Relaxed structures: RuO2

A uniaxial stress strained RuO2 along [100]. Positive strain is tensile. The atoms and the rest of the lattice relaxed, so that the only stress is the imposed one.

RuO2 (P42/mnm), relaxed in mBEEF (VASP):
{"group": "P4_2/mnm", "cell": {"a": 4.484, "c": 3.094}, "sites": [["O", "4f", 0.1955, 0.8045, 0.5], ["Ru", "2a", 0, 0, 0]]}

RuO2 (P42/mnm), relaxed in HSE12s (our DFT code):
{"group": "P4_2/mnm", "cell": {"a": 4.425, "c": 3.091}, "sites": [["O", "4f", 0.1985, 0.8015, 0.5], ["Ru", "2a", 0, 0, 0]]}

RuO2 (P42/mnm), +0.5% uniaxial strain along [100], relaxed in r2SCAN (our DFT code):
{"group": "Pnnm", "cell": {"a": 4.462, "b": 4.502, "c": 3.105}, "sites": [["O", "4g", 0.1962, 0.8067, 0.5], ["Ru", "2a", 0, 0, 0]]}

RuO2 (P42/mnm), +0.5% uniaxial strain along [100], relaxed in PBEsol (our DFT code):
{"group": "Pnnm", "cell": {"a": 4.448, "b": 4.488, "c": 3.091}, "sites": [["O", "4g", 0.1953, 0.8073, 0.5], ["Ru", "2a", 0, 0, 0]]}

RuO2 (P42/mnm), +0.5% uniaxial strain along [100], relaxed in r2SCAN+SOC (our DFT code):
{"group": "Pnnm", "cell": {"a": 4.463, "b": 4.503, "c": 3.106}, "sites": [["O", "4g", 0.196, 0.8067, 0.5], ["Ru", "2a", 0, 0, 0]]}

RuO2 (P42/mnm), +0.5% uniaxial strain along [100], relaxed in HSE06 (our DFT code):
{"group": "Pnnm", "cell": {"a": 4.431, "b": 4.469, "c": 3.095}, "sites": [["O", "4g", 0.1975, 0.8047, 0.5], ["Ru", "2a", 0, 0, 0]]}

RuO2 (P42/mnm), +0.5% uniaxial strain along [100], relaxed in HSE12s (our DFT code):
{"group": "Pnnm", "cell": {"a": 4.41, "b": 4.448, "c": 3.089}, "sites": [["O", "4g", 0.1995, 0.8024, 0.5], ["Ru", "2a", 0, 0, 0]]}

RuO2 (P42/mnm), +0.5% uniaxial strain along [100], relaxed in AM05 (SIESTA):
{"group": "Pnnm", "cell": {"a": 4.454, "b": 4.494, "c": 3.097}, "sites": [["O", "4g", 0.1951, 0.8078, 0.5], ["Ru", "2a", 0, 0, 0]]}

RuO2 (P42/mnm), +1% uniaxial strain along [100], relaxed in r2SCAN (our DFT code):
{"group": "Pnnm", "cell": {"a": 4.444, "b": 4.525, "c": 3.104}, "sites": [["O", "4g", 0.1976, 0.8079, 0.5], ["Ru", "2a", 0, 0, 0]]}

RuO2 (P42/mnm), +1% uniaxial strain along [100], relaxed in PBEsol (our DFT code):
{"group": "Pnnm", "cell": {"a": 4.43, "b": 4.511, "c": 3.09}, "sites": [["O", "4g", 0.1967, 0.8086, 0.5], ["Ru", "2a", 0, 0, 0]]}

RuO2 (P42/mnm), +1% uniaxial strain along [100], relaxed in r2SCAN+SOC (our DFT code):
{"group": "Pnnm", "cell": {"a": 4.445, "b": 4.526, "c": 3.105}, "sites": [["O", "4g", 0.1975, 0.808, 0.5], ["Ru", "2a", 0, 0, 0]]}

RuO2 (P42/mnm), +1% uniaxial strain along [100], relaxed in HSE06 (our DFT code):
{"group": "Pnnm", "cell": {"a": 4.415, "b": 4.491, "c": 3.093}, "sites": [["O", "4g", 0.1986, 0.8056, 0.5], ["Ru", "2a", 0, 0, 0]]}

RuO2 (P42/mnm), +1% uniaxial strain along [100], relaxed in HSE12s (our DFT code):
{"group": "Pnnm", "cell": {"a": 4.394, "b": 4.47, "c": 3.087}, "sites": [["O", "4g", 0.2006, 0.8033, 0.5], ["Ru", "2a", 0, 0, 0]]}

RuO2 (P42/mnm), +1% uniaxial strain along [100], relaxed in AM05 (SIESTA):
{"group": "Pnnm", "cell": {"a": 4.435, "b": 4.516, "c": 3.096}, "sites": [["O", "4g", 0.1968, 0.8093, 0.5], ["Ru", "2a", 0, 0, 0]]}

RuO2 (P42/mnm), +1.5% uniaxial strain along [100], relaxed in r2SCAN (our DFT code):
{"group": "Pnnm", "cell": {"a": 4.427, "b": 4.547, "c": 3.103}, "sites": [["O", "4g", 0.199, 0.8091, 0.5], ["Ru", "2a", 0, 0, 0]]}

RuO2 (P42/mnm), +1.5% uniaxial strain along [100], relaxed in PBEsol (our DFT code):
{"group": "Pnnm", "cell": {"a": 4.411, "b": 4.533, "c": 3.089}, "sites": [["O", "4g", 0.1982, 0.8099, 0.5], ["Ru", "2a", 0, 0, 0]]}

RuO2 (P42/mnm), +1.5% uniaxial strain along [100], relaxed in r2SCAN+SOC (our DFT code):
{"group": "Pnnm", "cell": {"a": 4.427, "b": 4.548, "c": 3.104}, "sites": [["O", "4g", 0.1989, 0.8092, 0.5], ["Ru", "2a", 0, 0, 0]]}

RuO2 (P42/mnm), +1.5% uniaxial strain along [100], relaxed in mBEEF (VASP):
{"group": "Pnnm", "cell": {"a": 4.433, "b": 4.551, "c": 3.089}, "sites": [["O", "4g", 0.1992, 0.8078, 0.5], ["Ru", "2a", 0, 0, 0]]}

RuO2 (P42/mnm), +1.5% uniaxial strain along [100], relaxed in HSE06 (our DFT code):
{"group": "Pnnm", "cell": {"a": 4.398, "b": 4.514, "c": 3.092}, "sites": [["O", "4g", 0.1998, 0.8066, 0.5], ["Ru", "2a", 0, 0, 0]]}

RuO2 (P42/mnm), +1.5% uniaxial strain along [100], relaxed in HSE12s (our DFT code):
{"group": "Pnnm", "cell": {"a": 4.378, "b": 4.492, "c": 3.086}, "sites": [["O", "4g", 0.2017, 0.8041, 0.5], ["Ru", "2a", 0, 0, 0]]}

RuO2 (P42/mnm), +1.5% uniaxial strain along [100], relaxed in AM05 (SIESTA):
{"group": "Pnnm", "cell": {"a": 4.416, "b": 4.539, "c": 3.095}, "sites": [["O", "4g", 0.1983, 0.8106, 0.5], ["Ru", "2a", 0, 0, 0]]}

RuO2 (P42/mnm), +1.5% uniaxial strain along [100], other dimensions held, relaxed in r2SCAN (our DFT code):
{"group": "Pnnm", "cell": {"a": 4.48, "b": 4.547, "c": 3.107}, "sites": [["O", "4g", 0.197, 0.807, 0.5], ["Ru", "2a", 0, 0, 0]]}

RuO2 (P42/mnm), +1.5% uniaxial strain along [100], other dimensions held, relaxed in PBEsol (our DFT code):
{"group": "Pnnm", "cell": {"a": 4.466, "b": 4.533, "c": 3.092}, "sites": [["O", "4g", 0.1962, 0.8077, 0.5], ["Ru", "2a", 0, 0, 0]]}

RuO2 (P42/mnm), +1.5% uniaxial strain along [100], other dimensions held, relaxed in r2SCAN+SOC (our DFT code):
{"group": "Pnnm", "cell": {"a": 4.481, "b": 4.548, "c": 3.107}, "sites": [["O", "4g", 0.1969, 0.8071, 0.5], ["Ru", "2a", 0, 0, 0]]}

RuO2 (P42/mnm), +1.5% uniaxial strain along [100], other dimensions held, relaxed in HSE06 (our DFT code):
{"group": "Pnnm", "cell": {"a": 4.447, "b": 4.514, "c": 3.096}, "sites": [["O", "4g", 0.1985, 0.8048, 0.5], ["Ru", "2a", 0, 0, 0]]}

RuO2 (P42/mnm), +1.5% uniaxial strain along [100], other dimensions held, relaxed in HSE12s (our DFT code):
{"group": "Pnnm", "cell": {"a": 4.426, "b": 4.492, "c": 3.091}, "sites": [["O", "4g", 0.2007, 0.8024, 0.5], ["Ru", "2a", 0, 0, 0]]}

RuO2 (P42/mnm), +1.5% uniaxial strain along [100], other dimensions held, relaxed in AM05 (SIESTA):
{"group": "Pnnm", "cell": {"a": 4.472, "b": 4.539, "c": 3.098}, "sites": [["O", "4g", 0.196, 0.8083, 0.5], ["Ru", "2a", 0, 0, 0]]}
